Relaxed structures: TlBiS2

Superlattices of TlBiS2 and InBiS2 were built with (0001) interfaces. Each has n planes of Tl and then n of In, and n was varied. Each stands free: its atoms and lattice relaxed, so the two kinds of layer share one in-plane lattice. The two pure crystals are given unstrained, in the same structure.

TlBiS2 (R-3m), relaxed in r2SCAN (our DFT code):
{"group": "R-3m", "cell": {"a": 4.121, "c": 22.274}, "sites": [["Bi", "3b", 0, 0, 0.5], ["S", "6c", 0, 0, 0.2369], ["Tl", "3a", 0, 0, 0]]}

TlBiS2 (R-3m), relaxed in LDA (Quantum ESPRESSO):
{"group": "R-3m", "cell": {"a": 4.056, "c": 21.249}, "sites": [["Bi", "3b", 0, 0, 0.5], ["S", "6c", 0, 0, 0.2402], ["Tl", "3a", 0, 0, 0]]}

TlBiS2 (R-3m), relaxed in mBEEF (VASP):
{"group": "R-3m", "cell": {"a": 4.137, "c": 22.44}, "sites": [["Bi", "3b", 0, 0, 0.5], ["S", "6c", 0, 0, 0.2357], ["Tl", "3a", 0, 0, 0]]}

TlBiS2 (R-3m), relaxed in r2SCAN+rVV10+SOC (our DFT code):
{"group": "R-3m", "cell": {"a": 4.106, "c": 21.775}, "sites": [["Bi", "3b", 0, 0, 0.5], ["S", "6c", 0, 0, 0.2392], ["Tl", "3a", 0, 0, 0]]}

TlBiS2 (R-3m), relaxed in r2SCANh (our DFT code):
{"group": "R-3m", "cell": {"a": 4.112, "c": 22.31}, "sites": [["Bi", "3b", 0, 0, 0.5], ["S", "6c", 0, 0, 0.2365], ["Tl", "3a", 0, 0, 0]]}

TlBiS2 (R-3m), relaxed in HSE06 (our DFT code):
{"group": "R-3m", "cell": {"a": 4.116, "c": 22.324}, "sites": [["Bi", "3b", 0, 0, 0.5], ["S", "6c", 0, 0, 0.2361], ["Tl", "3a", 0, 0, 0]]}

TlBiS2 (R-3m), relaxed in AM05 (SIESTA):
{"group": "R-3m", "cell": {"a": 4.126, "c": 21.813}, "sites": [["Bi", "3b", 0, 0, 0.5], ["S", "6c", 0, 0, 0.2387], ["Tl", "3a", 0, 0, 0]]}

TlInBi2S4 (R-3m), 1 + 1 superlattice, relaxed in PBEsol (our DFT code):
{"group": "R-3m", "cell": {"a": 4.083, "c": 42.427}, "sites": [["Bi", "6c", 0, 0, 0.2517], ["In", "3a", 0, 0, 0], ["S", "6c", 0, 0, 0.1185], ["S", "6c", 0, 0, 0.3772], ["Tl", "3b", 0, 0, 0.5]]}

TlInBi2S4 (R-3m), 1 + 1 superlattice, relaxed in LDA (Quantum ESPRESSO):
{"group": "R-3m", "cell": {"a": 4.053, "c": 41.55}, "sites": [["Bi", "6c", 0, 0, 0.2517], ["In", "3a", 0, 0, 0], ["S", "6c", 0, 0, 0.1192], ["S", "6c", 0, 0, 0.3764], ["Tl", "3b", 0, 0, 0.5]]}

TlInBi2S4 (R-3m), 1 + 1 superlattice, relaxed in mBEEF (VASP):
{"group": "R-3m", "cell": {"a": 4.133, "c": 44.138}, "sites": [["Bi", "6c", 0, 0, 0.2514], ["In", "3a", 0, 0, 0], ["S", "6c", 0, 0, 0.117], ["S", "6c", 0, 0, 0.3797], ["Tl", "3b", 0, 0, 0.5]]}

TlInBi2S4 (R-3m), 1 + 1 superlattice, relaxed in r2SCAN+rVV10+SOC (our DFT code):
{"group": "R-3m", "cell": {"a": 4.109, "c": 41.796}, "sites": [["Bi", "6c", 0, 0, 0.2526], ["In", "3a", 0, 0, 0], ["S", "6c", 0, 0, 0.1185], ["S", "6c", 0, 0, 0.3741], ["Tl", "3b", 0, 0, 0.5]]}

TlInBi2S4 (R-3m), 1 + 1 superlattice, relaxed in r2SCANh (our DFT code):
{"group": "R-3m", "cell": {"a": 4.106, "c": 44.049}, "sites": [["Bi", "6c", 0, 0, 0.2512], ["In", "3a", 0, 0, 0], ["S", "6c", 0, 0, 0.1176], ["S", "6c", 0, 0, 0.3796], ["Tl", "3b", 0, 0, 0.5]]}

TlInBi2S4 (R-3m), 1 + 1 superlattice, relaxed in HSE06 (our DFT code):
{"group": "R-3m", "cell": {"a": 4.107, "c": 44.162}, "sites": [["Bi", "6c", 0, 0, 0.251], ["In", "3a", 0, 0, 0], ["S", "6c", 0, 0, 0.1174], ["S", "6c", 0, 0, 0.38], ["Tl", "3b", 0, 0, 0.5]]}

TlInBi2S4 (R-3m), 1 + 1 superlattice, relaxed in AM05 (SIESTA):
{"group": "R-3m", "cell": {"a": 4.123, "c": 42.768}, "sites": [["Bi", "6c", 0, 0, 0.2516], ["In", "3a", 0, 0, 0], ["S", "6c", 0, 0, 0.1185], ["S", "6c", 0, 0, 0.3776], ["Tl", "3b", 0, 0, 0.5]]}

TlInBi2S4 (R-3m), 2 + 2 superlattice, relaxed in r2SCAN (our DFT code):
{"group": "R-3m", "cell": {"a": 4.118, "c": 87.455}, "sites": [["Bi", "3a", 0, 0, 0], ["Bi", "3b", 0, 0, 0.5], ["Bi", "6c", 0, 0, 0.2515], ["In", "6c", 0, 0, 0.3742], ["S", "6c", 0, 0, 0.0635], ["S", "6c", 0, 0, 0.1846], ["S", "6c", 0, 0, 0.3151], ["S", "6c", 0, 0, 0.4329], ["Tl", "6c", 0, 0, 0.1242]]}

TlInBi2S4 (R-3m), 2 + 2 superlattice, relaxed in PBEsol (our DFT code):
{"group": "R-3m", "cell": {"a": 4.083, "c": 84.763}, "sites": [["Bi", "3a", 0, 0, 0], ["Bi", "3b", 0, 0, 0.5], ["Bi", "6c", 0, 0, 0.2518], ["In", "6c", 0, 0, 0.3741], ["S", "6c", 0, 0, 0.0626], ["S", "6c", 0, 0, 0.1851], ["S", "6c", 0, 0, 0.3145], ["S", "6c", 0, 0, 0.4332], ["Tl", "6c", 0, 0, 0.1241]]}

TlInBi2S4 (R-3m), 2 + 2 superlattice, relaxed in mBEEF (VASP):
{"group": "R-3m", "cell": {"a": 4.13, "c": 88.468}, "sites": [["Bi", "3a", 0, 0, 0], ["Bi", "3b", 0, 0, 0.5], ["Bi", "6c", 0, 0, 0.2512], ["In", "6c", 0, 0, 0.3744], ["S", "6c", 0, 0, 0.0643], ["S", "6c", 0, 0, 0.1842], ["S", "6c", 0, 0, 0.3156], ["S", "6c", 0, 0, 0.4329], ["Tl", "6c", 0, 0, 0.1244]]}

TlInBi2S4 (R-3m), 2 + 2 superlattice, relaxed in r2SCAN+rVV10+SOC (our DFT code):
{"group": "R-3m", "cell": {"a": 4.107, "c": 83.443}, "sites": [["Bi", "3a", 0, 0, 0], ["Bi", "3b", 0, 0, 0.5], ["Bi", "6c", 0, 0, 0.2469], ["In", "6c", 0, 0, 0.1267], ["S", "6c", 0, 0, 0.0678], ["S", "6c", 0, 0, 0.187], ["S", "6c", 0, 0, 0.3143], ["S", "6c", 0, 0, 0.4401], ["Tl", "6c", 0, 0, 0.3765]]}

TlInBi2S4 (R-3m), 2 + 2 superlattice, relaxed in r2SCANh (our DFT code):
{"group": "R-3m", "cell": {"a": 4.106, "c": 88.071}, "sites": [["Bi", "3a", 0, 0, 0], ["Bi", "3b", 0, 0, 0.5], ["Bi", "6c", 0, 0, 0.2512], ["In", "6c", 0, 0, 0.3744], ["S", "6c", 0, 0, 0.0641], ["S", "6c", 0, 0, 0.1844], ["S", "6c", 0, 0, 0.3154], ["S", "6c", 0, 0, 0.4331], ["Tl", "6c", 0, 0, 0.1244]]}

TlInBi2S4 (R-3m), 2 + 2 superlattice, relaxed in HSE06 (our DFT code):
{"group": "R-3m", "cell": {"a": 4.107, "c": 88.292}, "sites": [["Bi", "3a", 0, 0, 0], ["Bi", "3b", 0, 0, 0.5], ["Bi", "6c", 0, 0, 0.2511], ["In", "6c", 0, 0, 0.3744], ["S", "6c", 0, 0, 0.0644], ["S", "6c", 0, 0, 0.1843], ["S", "6c", 0, 0, 0.3155], ["S", "6c", 0, 0, 0.4331], ["Tl", "6c", 0, 0, 0.1245]]}

TlInBi2S4 (R-3m), 2 + 2 superlattice, relaxed in AM05 (SIESTA):
{"group": "R-3m", "cell": {"a": 4.123, "c": 85.493}, "sites": [["Bi", "3a", 0, 0, 0], ["Bi", "3b", 0, 0, 0.5], ["Bi", "6c", 0, 0, 0.2516], ["In", "6c", 0, 0, 0.3742], ["S", "6c", 0, 0, 0.0629], ["S", "6c", 0, 0, 0.1851], ["S", "6c", 0, 0, 0.3146], ["S", "6c", 0, 0, 0.4333], ["Tl", "6c", 0, 0, 0.1242]]}

InBiS2 (R-3m), relaxed in PBEsol (our DFT code):
{"group": "R-3m", "cell": {"a": 4.085, "c": 20.627}, "sites": [["Bi", "3b", 0, 0, 0.5], ["In", "3a", 0, 0, 0], ["S", "6c", 0, 0, 0.2442]]}

InBiS2 (R-3m), relaxed in mBEEF (VASP):
{"group": "R-3m", "cell": {"a": 4.125, "c": 21.754}, "sites": [["Bi", "3b", 0, 0, 0.5], ["In", "3a", 0, 0, 0], ["S", "6c", 0, 0, 0.2389]]}

InBiS2 (R-3m), relaxed in r2SCANh (our DFT code):
{"group": "R-3m", "cell": {"a": 4.105, "c": 21.606}, "sites": [["Bi", "3b", 0, 0, 0.5], ["In", "3a", 0, 0, 0], ["S", "6c", 0, 0, 0.24]]}

InBiS2 (R-3m), relaxed in HSE06 (our DFT code):
{"group": "R-3m", "cell": {"a": 4.098, "c": 21.819}, "sites": [["Bi", "3b", 0, 0, 0.5], ["In", "3a", 0, 0, 0], ["S", "6c", 0, 0, 0.2389]]}

InBiS2 (R-3m), relaxed in AM05 (SIESTA):
{"group": "R-3m", "cell": {"a": 4.121, "c": 20.893}, "sites": [["Bi", "3b", 0, 0, 0.5], ["In", "3a", 0, 0, 0], ["S", "6c", 0, 0, 0.2434]]}
